Relaxed structures: MoFeRhNi

One point defect at a time was put into MoFeRhNi: Fe vacancy; Fe-on-Ni antisite; Mo-on-Ni antisite. The perfect cell has 36 atoms. Its lattice was held, and the atoms relaxed.

MoFeRhNi (I-4m2), spin-polarized, relaxed in r2SCAN:
{"group": "I-4m2", "cell": {"a": 3.703, "c": 7.517}, "sites": [["Fe", "2b", 0, 0, 0.5], ["Mo", "2a", 0, 0, 0], ["Ni", "2d", 0, 0.5, 0.75], ["Rh", "2c", 0, 0.5, 0.25]]}

A neutral Fe vacancy in MoFeRhNi (I-4m2), 36-atom cell, spin-polarized, relaxed in r2SCAN:
{"group": "I-4m2", "cell": {"a": 11.108, "c": 7.517}, "sites": [["Fe", "8g", 0.1713, 0.1713, 0], ["Fe", "8i", 0, 0.3342, 0.5015], ["Mo", "2a", 0, 0, 0], ["Mo", "8g", 0.1612, 0.1612, 0.5], ["Mo", "8i", 0, 0.3315, 0.0026], ["Ni", "2d", 0, 0.5, 0.75], ["Ni", "8h", 0.1671, 0.3329, 0.25], ["Ni", "8i", 0, 0.1675, 0.7543], ["Rh", "2c", 0, 0.5, 0.25], ["Rh", "8h", 0.1668, 0.3332, 0.75], ["Rh", "8i", 0, 0.1631, 0.252]]}

A neutral Fe vacancy in MoFeRhNi (I-4m2), 36-atom cell, spin-polarized, relaxed in PBEsol:
{"group": "I-4m2", "cell": {"a": 10.925, "c": 7.533}, "sites": [["Fe", "8g", 0.1706, 0.1706, 0], ["Fe", "8i", 0, 0.3324, 0.501], ["Mo", "2a", 0, 0, 0], ["Mo", "8g", 0.1628, 0.1628, 0.5], ["Mo", "8i", 0, 0.3318, 0.0025], ["Ni", "2d", 0, 0.5, 0.75], ["Ni", "8h", 0.1673, 0.3327, 0.25], ["Ni", "8i", 0, 0.168, 0.7549], ["Rh", "2c", 0, 0.5, 0.25], ["Rh", "8h", 0.1667, 0.3333, 0.75], ["Rh", "8i", 0, 0.164, 0.2512]]}

A neutral Fe-on-Ni antisite in MoFeRhNi (I-4m2), 36-atom cell, spin-polarized, relaxed in r2SCAN (doubtful):
{"group": "I-4m2", "cell": {"a": 11.108, "c": 7.517}, "sites": [["Fe", "2b", 0, 0, 0.5], ["Fe", "2c", 0, 0.5, 0.25], ["Fe", "8h", 0.1668, 0.3332, 0.75], ["Fe", "8i", 0, 0.1666, 0.249], ["Mo", "2d", 0, 0.5, 0.75], ["Mo", "8h", 0.1671, 0.3329, 0.25], ["Mo", "8i", 0, 0.1663, 0.7517], ["Ni", "8g", 0.1664, 0.1664, 0], ["Ni", "8i", 0, 0.3328, 0.5004], ["Rh", "2a", 0, 0, 0], ["Rh", "8g", 0.1675, 0.1675, 0.5], ["Rh", "8i", 0, 0.3336, 0.0005]]}

A neutral Fe-on-Ni antisite in MoFeRhNi (I-4m2), 36-atom cell, spin-polarized, relaxed in PBEsol:
{"group": "I-4m2", "cell": {"a": 10.925, "c": 7.533}, "sites": [["Fe", "2b", 0, 0, 0.5], ["Fe", "2c", 0, 0.5, 0.25], ["Fe", "8h", 0.1666, 0.3334, 0.75], ["Fe", "8i", 0, 0.1659, 0.2523], ["Mo", "2d", 0, 0.5, 0.75], ["Mo", "8h", 0.1666, 0.3334, 0.25], ["Mo", "8i", 0, 0.1642, 0.7475], ["Ni", "8g", 0.1658, 0.1658, 0], ["Ni", "8i", 0, 0.3335, 0.5007], ["Rh", "2a", 0, 0, 0], ["Rh", "8g", 0.1683, 0.1683, 0.5], ["Rh", "8i", 0, 0.333, 0.0005]]}

A neutral Mo-on-Ni antisite in MoFeRhNi (I-4m2), 36-atom cell, spin-polarized, relaxed in r2SCAN:
{"group": "I-4m2", "cell": {"a": 11.108, "c": 7.517}, "sites": [["Fe", "2c", 0, 0.5, 0.25], ["Fe", "8h", 0.1665, 0.3335, 0.75], ["Fe", "8i", 0, 0.1686, 0.2481], ["Mo", "2b", 0, 0, 0.5], ["Mo", "2d", 0, 0.5, 0.75], ["Mo", "8h", 0.1673, 0.3327, 0.25], ["Mo", "8i", 0, 0.1675, 0.7519], ["Ni", "8g", 0.165, 0.165, 0], ["Ni", "8i", 0, 0.3331, 0.5016], ["Rh", "2a", 0, 0, 0], ["Rh", "8g", 0.1716, 0.1716, 0.5], ["Rh", "8i", 0, 0.334, 0.0023]]}

A neutral Mo-on-Ni antisite in MoFeRhNi (I-4m2), 36-atom cell, spin-polarized, relaxed in PBEsol:
{"group": "I-4m2", "cell": {"a": 10.925, "c": 7.533}, "sites": [["Fe", "2c", 0, 0.5, 0.25], ["Fe", "8h", 0.1668, 0.3332, 0.75], ["Fe", "8i", 0, 0.1659, 0.2501], ["Mo", "2b", 0, 0, 0.5], ["Mo", "2d", 0, 0.5, 0.75], ["Mo", "8h", 0.1663, 0.3337, 0.25], ["Mo", "8i", 0, 0.1691, 0.7546], ["Ni", "8g", 0.1651, 0.1651, 0], ["Ni", "8i", 0, 0.3333, 0.5012], ["Rh", "2a", 0, 0, 0], ["Rh", "8g", 0.171, 0.829, 0.5], ["Rh", "8i", 0, 0.334, 0.0015]]}
